Relaxed structures: MnCl2

Biaxial strain was applied to MnCl2 in the (001) plane. Positive strain is tensile. The atoms and the rest of the lattice relaxed, so that the only stress is the imposed one.

MnCl2 (C2/m), -1.2% biaxial strain in the (001) plane, spin-polarized, relaxed in rVV10:
{"group": "C2/m", "cell": {"a": 6.306, "b": 3.649, "c": 6.198, "beta": 109.89}, "sites": [["Cl", "4i", 0.247, 0.5, 0.2441], ["Mn", "2a", 0, 0, 0]]}

MnCl2 (C2/m), -2.4% biaxial strain in the (001) plane, spin-polarized, relaxed in rVV10:
{"group": "C2/m", "cell": {"a": 6.229, "b": 3.605, "c": 6.244, "beta": 109.49}, "sites": [["Cl", "4i", 0.2474, 0.5, 0.2453], ["Mn", "2a", 0, 0, 0]]}

MnCl2 (C2/m), -3.6% biaxial strain in the (001) plane, spin-polarized, relaxed in rVV10:
{"group": "C2/m", "cell": {"a": 6.153, "b": 3.561, "c": 6.287, "beta": 109.11}, "sites": [["Cl", "4i", 0.2479, 0.5, 0.2465], ["Mn", "2a", 0, 0, 0]]}

MnCl2 (C2/m), -3.6% biaxial strain in the (001) plane, other dimensions held, spin-polarized, relaxed in rVV10:
{"group": "C2/m", "cell": {"a": 6.153, "b": 3.561, "c": 6.129, "beta": 109.62}, "sites": [["Cl", "4i", 0.2496, 0.5, 0.2517], ["Mn", "2a", 0, 0, 0]]}
